Crystal record: Sb2Ga2PAs3 (R3m)

Sb2Ga2PAs3 was derived from In2Ga2PAs3 (R3m; itself made from InAs by substitution) by replacing In by Sb.

VASP relaxed the cell in PBEsol, with PBE PAW potentials (P, Ga_d, As, Sb), a 450 eV cutoff, Gaussian smearing of 0.1 eV. A copy was also relaxed with the machine-learned potential MACE-MPA-0.

Computing times, on virtual CPUs of a shared server
Method | k-points | One run
PBEsol (VASP) | 10×10×10 | 4.4 min on 2 CPUs
MACE-MPA-0 | n/a | under 1 s on 1 CPU
One run is the wall time to compute the 8-atom cell from scratch, at fixed geometry with those k-points, plus any analysis of its bands, orbitals and charges, which differs between methods.

A machine-learned potential finds that this structure, once disturbed, distorts and gains at least 85 meV per atom. The density of states is a broadened average over interpolated bands, and can be 20% or more from the value at the Fermi level itself. The formation energy's elemental references include orthorhombic P.

data_Sb2Ga2PAs3
_symmetry_space_group_name_H-M 'R3m'
_symmetry_Int_Tables_number 160
_cell_length_a 3.951
_cell_length_b 3.951
_cell_length_c 46.602
_cell_angle_alpha 90
_cell_angle_beta 90
_cell_angle_gamma 120
loop_
_atom_site_label
_atom_site_fract_x
_atom_site_fract_y
_atom_site_fract_z
P1 0 0 0.515
Ga1 0 0 0.3041
Ga2 0 0 0.5666
As1 0 0 0.9884
As2 0 0 0.2505
As3 0 0 0.7519
Sb1 0 0 0.8202
Sb2 0 0 0.0533

At 0 K, MACE-MPA-0 finds a vibration that is very soft or unstable. In PBEsol it is unstable against its elements.

Property | PBEsol | MACE-MPA-0
Formation energy (eV/atom) | 0.029 | −0.082
Volume per atom (Å³) | 26.25 | 28.68
Density of states at E_F (states/eV per atom) | 0.32 | n/a

It has no band gap in PBEsol.